Relaxed structures: Ga4PN3

One point defect at a time was put into Ga4PN3: P vacancy; N-on-P antisite. The perfect cell has 64 atoms. Its lattice was held, and the atoms relaxed.

Ga4PN3 (P-43m), relaxed in r2SCAN+D3(BJ):
{"group": "P-43m", "cell": {"a": 4.73}, "sites": [["Ga", "4e", 0.2694, 0.2694, 0.7306], ["N", "3c", 0, 0.5, 0.5], ["P", "1a", 0, 0, 0]]}

A neutral P vacancy in Ga4PN3 (P-43m), 64-atom cell, relaxed in r2SCAN:
{"group": "P-43m", "cell": {"a": 9.492}, "sites": [["Ga", "4e", 0.1233, 0.1233, 0.1233], ["Ga", "4e", 0.3647, 0.3647, 0.6353], ["Ga", "12i", 0.1349, 0.1349, 0.6356], ["Ga", "12i", 0.1354, 0.3626, 0.3626], ["N", "12i", 0.0007, 0.244, 0.756], ["N", "12i", 0.2494, 0.2494, 0.4998], ["P", "1b", 0.5, 0.5, 0.5], ["P", "3c", 0, 0.5, 0.5], ["P", "3d", 0, 0, 0.5]]}

A neutral P vacancy in Ga4PN3 (P-43m), 64-atom cell, relaxed in LDA:
{"group": "P-43m", "cell": {"a": 9.396}, "sites": [["Ga", "4e", 0.1228, 0.1228, 0.1228], ["Ga", "4e", 0.3646, 0.3646, 0.6354], ["Ga", "12i", 0.1351, 0.1351, 0.6356], ["Ga", "12i", 0.1354, 0.3623, 0.3623], ["N", "12i", 0.0006, 0.2439, 0.7561], ["N", "12i", 0.2494, 0.2494, 0.4998], ["P", "1b", 0.5, 0.5, 0.5], ["P", "3c", 0, 0.5, 0.5], ["P", "3d", 0, 0, 0.5]]}

A neutral P vacancy in Ga4PN3 (P-43m), 64-atom cell, relaxed in r2SCAN+D3(BJ):
{"group": "P-43m", "cell": {"a": 9.46}, "sites": [["Ga", "4e", 0.1228, 0.1228, 0.1228], ["Ga", "4e", 0.3647, 0.3647, 0.6353], ["Ga", "12i", 0.135, 0.135, 0.6356], ["Ga", "12i", 0.1353, 0.3625, 0.3625], ["N", "12i", 0.0006, 0.2438, 0.7562], ["N", "12i", 0.2494, 0.2494, 0.4998], ["P", "1b", 0.5, 0.5, 0.5], ["P", "3c", 0, 0.5, 0.5], ["P", "3d", 0, 0, 0.5]]}

A neutral N-on-P antisite in Ga4PN3 (P-43m), 64-atom cell, relaxed in r2SCAN:
{"group": "P-43m", "cell": {"a": 9.492}, "sites": [["Ga", "4e", 0.1201, 0.1201, 0.1201], ["Ga", "4e", 0.3653, 0.3653, 0.6347], ["Ga", "12i", 0.1335, 0.3626, 0.3626], ["Ga", "12i", 0.1344, 0.1344, 0.6355], ["N", "1a", 0, 0, 0], ["N", "12i", 0.0006, 0.2443, 0.7557], ["N", "12i", 0.2493, 0.2493, 0.4996], ["P", "1b", 0.5, 0.5, 0.5], ["P", "3c", 0, 0.5, 0.5], ["P", "3d", 0, 0, 0.5]]}

A neutral N-on-P antisite in Ga4PN3 (P-43m), 64-atom cell, relaxed in LDA:
{"group": "P-43m", "cell": {"a": 9.396}, "sites": [["Ga", "4e", 0.1201, 0.1201, 0.1201], ["Ga", "4e", 0.3649, 0.3649, 0.6351], ["Ga", "12i", 0.1337, 0.3622, 0.3622], ["Ga", "12i", 0.1348, 0.1348, 0.6358], ["N", "1a", 0, 0, 0], ["N", "12i", 0.0004, 0.2442, 0.7558], ["N", "12i", 0.2493, 0.2493, 0.4996], ["P", "1b", 0.5, 0.5, 0.5], ["P", "3c", 0, 0.5, 0.5], ["P", "3d", 0, 0, 0.5]]}

A neutral N-on-P antisite in Ga4PN3 (P-43m), 64-atom cell, relaxed in r2SCAN+D3(BJ):
{"group": "P-43m", "cell": {"a": 9.46}, "sites": [["Ga", "4e", 0.1201, 0.1201, 0.1201], ["Ga", "4e", 0.3652, 0.3652, 0.6348], ["Ga", "12i", 0.1335, 0.3625, 0.3625], ["Ga", "12i", 0.1345, 0.1345, 0.6355], ["N", "1a", 0, 0, 0], ["N", "12i", 0.0005, 0.2443, 0.7557], ["N", "12i", 0.2493, 0.2493, 0.4996], ["P", "1b", 0.5, 0.5, 0.5], ["P", "3c", 0, 0.5, 0.5], ["P", "3d", 0, 0, 0.5]]}
